Relaxed structures: InGa2As2Sb

In InGa2As2Sb, every Sb atom was replaced by P or Bi. Each began in the structure of InGa2As2Sb, and the atoms and the lattice relaxed within its symmetry.

InGa2As2P (P3m1), relaxed in PBE (VASP):
{"group": "P3m1", "cell": {"a": 4.116, "c": 10.083}, "sites": [["As", "1a", 0, 0, 0.7409], ["As", "1c", "2/3", "1/3", 0.4134], ["Ga", "1b", "1/3", "2/3", 0.3328], ["Ga", "1c", "2/3", "1/3", 0.6603], ["In", "1a", 0, 0, 0.0059], ["P", "1b", "1/3", "2/3", 0.0966]]}

InGa2As2Bi (P3m1), relaxed in PBE (VASP):
{"group": "P3m1", "cell": {"a": 4.279, "c": 10.904}, "sites": [["As", "1a", 0, 0, 0.7277], ["As", "1c", "2/3", "1/3", 0.428], ["Bi", "1b", "1/3", "2/3", 0.1032], ["Ga", "1b", "1/3", "2/3", 0.3608], ["Ga", "1c", "2/3", "1/3", 0.6586], ["In", "1a", 0, 0, 0.9717]]}

InGa2As2Bi (P3m1), held on the lattice of InGa2As2Sb, relaxed in PBE (VASP):
{"group": "P3m1", "cell": {"a": 4.272, "c": 10.576}, "sites": [["As", "1a", 0, 0, 0.7254], ["As", "1c", "2/3", "1/3", 0.4254], ["Bi", "1b", "1/3", "2/3", 0.1033], ["Ga", "1b", "1/3", "2/3", 0.3632], ["Ga", "1c", "2/3", "1/3", 0.6595], ["In", "1a", 0, 0, 0.9732]]}
